Relaxed structures: CuCrSe2

Films of CuCrSe2 with (11-20) faces were cut to different thicknesses. Each has the bulk's composition, and bare surfaces. The in-plane lattice was held at the bulk's, and all atoms relaxed.

CuCrSe2 (R3m), spin-polarized, relaxed in PBEsol (GPAW):
{"group": "R3m", "cell": {"a": 3.683, "c": 18.832}, "sites": [["Cr", "3a", 0, 0, 0.9997], ["Cu", "3a", 0, 0, 0.1422], ["Se", "3a", 0, 0, 0.2651], ["Se", "3a", 0, 0, 0.745]]}

The (11-20) surface of CuCrSe2 (R3m), 3.7 Å film, spin-polarized, relaxed in PBEsol (GPAW):
8
Lattice="6.6276 0.0024 0 -2.0489 6.0412 0 0 0 14.8409" pbc="T T F"
Se 3.653 4.168 6.214
Se 0.862 1.836 6.422
Cu 2.997 2.186 7.323
Cr 5.562 2.98 7.303
Cu 1.973 5.207 7.518
Cr 4.538 6 7.538
Se -0.162 4.856 8.419
Se 4.677 1.148 8.626

The (11-20) surface of CuCrSe2 (R3m), 5.5 Å film, spin-polarized, relaxed in PBEsol (GPAW):
12
Lattice="6.6276 0.0024 0 -2.0489 6.0412 0 0 0 16.6817" pbc="T T F"
Se 3.773 4.55 6.347
Se 0.787 1.473 6.457
Cr 5.533 2.926 6.861
Cu 2.765 2.539 7.017
Se 4.41 1.28 8.341
Se 0.004 4.515 8.341
Cu 2.356 4.752 8.341
Cr -1.939 6.027 8.341
Cu 2.765 2.539 9.664
Cr 5.533 2.926 9.821
Se 0.787 1.473 10.225
Se 3.773 4.55 10.334

The (11-20) surface of CuCrSe2 (R3m), 7.4 Å film, spin-polarized, relaxed in PBEsol (GPAW):
16
Lattice="6.6276 0.0024 0 -2.0489 6.0412 0 0 0 18.5226" pbc="T T F"
Se 0.768 1.734 6.334
Se 3.904 4.507 6.293
Cu 2.805 2.561 7.034
Cr 5.484 2.884 7.152
Cr 0.101 0.161 8.073
Cu 2.276 4.793 8.12
Se 4.29 1.153 8.268
Se -0.107 4.543 8.495
Se 0.917 1.523 10.028
Se 3.266 4.174 10.254
Cu 3.3 1.772 10.402
Cr -0.923 3.182 10.45
Cr 4.46 5.905 11.371
Cu 1.78 5.582 11.488
Se 4.929 1.486 12.23
Se -0.257 4.755 12.188
